Relaxed structures: La2Pd2Au3

In La2Pd2Au3, every Pd atom was replaced by Ni or Cu. Each began in the structure of La2Pd2Au3, and the atoms and the lattice relaxed within its symmetry.

La2Ni2Au3 (C2/m), relaxed in PBEsol (Quantum ESPRESSO):
{"group": "C2/m", "cell": {"a": 9.697, "b": 4.263, "c": 7.148, "beta": 113.73}, "sites": [["Au", "2a", 0, 0, 0], ["Au", "4i", 0.1334, 0, 0.4402], ["La", "4i", 0.1329, 0.5, 0.7664], ["Ni", "4i", 0.139, 0.5, 0.1934]]}

La2Cu2Au3 (C2/m), relaxed in PBEsol (Quantum ESPRESSO):
{"group": "C2/m", "cell": {"a": 10.04, "b": 4.147, "c": 7.246, "beta": 111.13}, "sites": [["Au", "2a", 0, 0, 0], ["Au", "4i", 0.1282, 0, 0.4353], ["Cu", "4i", 0.1501, 0.5, 0.2092], ["La", "4i", 0.1325, 0.5, 0.7643]]}

La2Cu2Au3 (C2/m), held on the lattice of La2Pd2Au3, relaxed in r2SCAN (VASP):
{"group": "C2/m", "cell": {"a": 10.073, "b": 4.399, "c": 7.279, "beta": 109.73}, "sites": [["Au", "2a", 0, 0, 0], ["Au", "4i", 0.1261, 0, 0.4323], ["Cu", "4i", 0.154, 0.5, 0.2141], ["La", "4i", 0.1329, 0.5, 0.7633]]}

La2Cu2Au3 (C2/m), held on the lattice of La2Pd2Au3, relaxed in PBEsol (Quantum ESPRESSO):
{"group": "C2/m", "cell": {"a": 9.92, "b": 4.403, "c": 7.161, "beta": 110.74}, "sites": [["Au", "2a", 0, 0, 0], ["Au", "4i", 0.1268, 0, 0.4329], ["Cu", "4i", 0.1522, 0.5, 0.2114], ["La", "4i", 0.1328, 0.5, 0.7628]]}
